Relaxed structures: Zr3N4

The amount of Al in Zr3N4 was varied, by putting it in place of one Zr atom (4-fold site) in cells of 56 and 14 atoms. In each cell the atoms and the lattice relaxed.

Al substituting for Zr (4-fold site) in Zr3N4 (Fd-3m), 4.17% Al, relaxed in PBE (Quantum ESPRESSO):
{"group": "P-43m", "cell": {"a": 9.132}, "sites": [["Al", "1b", 0.5, 0.5, 0.5], ["N", "4e", 0.1177, 0.1177, 0.8823], ["N", "4e", 0.3727, 0.3727, 0.3727], ["N", "12i", 0.116, 0.3828, 0.6172], ["N", "12i", 0.1335, 0.1335, 0.3675], ["Zr", "3d", 0, 0, 0.5], ["Zr", "4e", 0.1255, 0.1255, 0.1255], ["Zr", "4e", 0.2516, 0.2516, 0.7484], ["Zr", "12i", 0.1293, 0.3769, 0.3769]]}

Al substituting for Zr (4-fold site) in Zr3N4 (Fd-3m), 16.7% Al, spin-polarized, relaxed in PBE (Quantum ESPRESSO):
{"group": "F-43m", "cell": {"a": 9.047}, "sites": [["Al", "4b", 0, 0, 0.5], ["N", "16e", 0.1165, 0.1165, 0.1165], ["N", "16e", 0.1276, 0.1276, 0.6276], ["Zr", "4c", 0.25, 0.25, 0.25], ["Zr", "16e", 0.1258, 0.1258, 0.8742]]}
